Relaxed structures: AlY

Films of AlY with (110) faces were cut to different thicknesses. Each has the bulk's composition, and bare surfaces. The in-plane lattice was held at the bulk's, and all atoms relaxed.

The (110) surface of AlY (Pm-3m), 7.6 Å film, relaxed in PBEsol (VASP):
6
Lattice="3.5645 0 0 0 5.041 0 0 0 18.0406" pbc="T T F"
Y 0 2.521 6.421
Al 1.782 0 6.5
Y 0 0 9.02
Al 1.782 2.521 9.02
Al 1.782 0 11.54
Y 0 2.521 11.62

The (110) surface of AlY (Pm-3m), 7.6 Å film, relaxed in LDA (CP2K):
6
Lattice="3.527 0 0 0 4.9879 0 0 0 18.0406" pbc="T T F"
Al 1.763 0 6.519
Y 0 2.494 6.457
Y 0 0 9.02
Al 1.763 2.494 9.02
Al 1.763 0 11.522
Y 0 2.494 11.584

The (110) surface of AlY (Pm-3m), 10.1 Å film, relaxed in PBEsol (VASP):
8
Lattice="3.5645 0 0 0 5.041 0 0 0 20.5609" pbc="T T F"
Y 0 2.521 6.301
Al 1.782 0 6.668
Al 1.782 2.521 8.772
Y 0 0 9.184
Y 0 2.521 11.377
Al 1.782 0 11.789
Al 1.782 2.521 13.893
Y 0 0 14.26

The (110) surface of AlY (Pm-3m), 10.1 Å film, relaxed in LDA (CP2K):
8
Lattice="3.527 0 0 0 4.9879 0 0 0 20.5609" pbc="T T F"
Y 0 2.494 6.348
Al 1.763 0 6.706
Al 1.763 2.494 8.787
Y 0 0 9.197
Y 0 2.494 11.364
Al 1.763 0 11.773
Al 1.763 2.494 13.855
Y 0 0 14.213

The (110) surface of AlY (Pm-3m), 12.6 Å film, relaxed in PBEsol (VASP):
10
Lattice="3.5645 0 0 0 5.041 0 0 0 23.0812" pbc="T T F"
Y 0 2.521 6.381
Al 1.782 0 6.566
Al 1.782 2.521 8.917
Y 0 0 9.088
Al 1.782 0 11.541
Y 0 2.521 11.541
Y 0 0 13.993
Al 1.782 2.521 14.164
Al 1.782 0 16.515
Y 0 2.521 16.7

The (110) surface of AlY (Pm-3m), 12.6 Å film, relaxed in LDA (CP2K):
10
Lattice="3.527 0 0 0 4.9879 0 0 0 23.0812" pbc="T T F"
Y 0 2.494 6.442
Al 1.763 0 6.612
Al 1.763 2.494 8.948
Y 0 0 9.112
Al 1.763 0 11.541
Y 0 2.494 11.541
Y 0 0 13.969
Al 1.763 2.494 14.133
Al 1.763 0 16.469
Y 0 2.494 16.639

The (110) surface of AlY (Pm-3m), 15.1 Å film, relaxed in PBEsol (VASP):
12
Lattice="3.5645 0 0 0 5.041 0 0 0 25.6015" pbc="T T F"
Y 0 2.521 6.303
Al 1.782 0 6.605
Al 1.782 2.521 8.805
Y 0 0 9.132
Y 0 2.521 11.429
Al 1.782 0 11.686
Al 1.782 2.521 13.915
Y 0 0 14.172
Y 0 2.521 16.47
Al 1.782 0 16.796
Al 1.782 2.521 18.996
Y 0 0 19.299

The (110) surface of AlY (Pm-3m), 15.1 Å film, relaxed in LDA (CP2K):
12
Lattice="3.527 0 0 0 4.9879 0 0 0 25.6015" pbc="T T F"
Y 0 2.494 6.379
Al 1.763 0 6.673
Al 1.763 2.494 8.848
Y 0 0 9.173
Y 0 2.494 11.442
Al 1.763 0 11.7
Al 1.763 2.494 13.901
Y 0 0 14.16
Y 0 2.494 16.428
Al 1.763 0 16.753
Al 1.763 2.494 18.928
Y 0 0 19.223
